Relaxed structures: Cd2SSe

In Cd2SSe, every Cd atom was replaced by Mg or Zn. Each began in the structure of Cd2SSe, and the atoms and the lattice relaxed within its symmetry.

Cd2SSe (P-4m2), relaxed in PBEsol (VASP):
{"group": "P-4m2", "cell": {"a": 4.215, "c": 5.96}, "sites": [["Cd", "2g", 0, 0.5, 0.2378], ["S", "1b", 0.5, 0.5, 0], ["Se", "1d", 0, 0, 0.5]]}

Cd2SSe (P-4m2), relaxed in PBE+D3 (GPAW):
{"group": "P-4m2", "cell": {"a": 4.224, "c": 5.974}, "sites": [["Cd", "2g", 0, 0.5, 0.2378], ["S", "1b", 0.5, 0.5, 0], ["Se", "1d", 0, 0, 0.5]]}

Cd2SSe (P-4m2), relaxed in SCAN (VASP):
{"group": "P-4m2", "cell": {"a": 4.239, "c": 5.973}, "sites": [["Cd", "2g", 0, 0.5, 0.2376], ["S", "1b", 0.5, 0.5, 0], ["Se", "1d", 0, 0, 0.5]]}

Mg2SSe (P-4m2), relaxed in PBEsol (VASP):
{"group": "P-4m2", "cell": {"a": 4.098, "c": 5.782}, "sites": [["Mg", "2g", 0, 0.5, 0.2367], ["S", "1b", 0.5, 0.5, 0], ["Se", "1d", 0, 0, 0.5]]}

Mg2SSe (P-4m2), relaxed in PBE+D3 (GPAW):
{"group": "P-4m2", "cell": {"a": 4.092, "c": 5.77}, "sites": [["Mg", "2g", 0, 0.5, 0.2368], ["S", "1b", 0.5, 0.5, 0], ["Se", "1d", 0, 0, 0.5]]}

Zn2SSe (P-4m2), relaxed in PBEsol (VASP):
{"group": "P-4m2", "cell": {"a": 3.889, "c": 5.498}, "sites": [["S", "1b", 0.5, 0.5, 0], ["Se", "1d", 0, 0, 0.5], ["Zn", "2g", 0, 0.5, 0.2366]]}

Zn2SSe (P-4m2), relaxed in PBE+D3 (GPAW):
{"group": "P-4m2", "cell": {"a": 3.903, "c": 5.516}, "sites": [["S", "1b", 0.5, 0.5, 0], ["Se", "1d", 0, 0, 0.5], ["Zn", "2g", 0, 0.5, 0.2369]]}

Zn2SSe (P-4m2), relaxed in SCAN (VASP):
{"group": "P-4m2", "cell": {"a": 3.891, "c": 5.523}, "sites": [["S", "1b", 0.5, 0.5, 0], ["Se", "1d", 0, 0, 0.5], ["Zn", "2g", 0, 0.5, 0.2374]]}

Zn2SSe (P-4m2), relaxed in PBE (CP2K):
{"group": "P-4m2", "cell": {"a": 3.961, "c": 5.6}, "sites": [["S", "1b", 0.5, 0.5, 0], ["Se", "1d", 0, 0, 0.5], ["Zn", "2g", 0, 0.5, 0.2368]]}
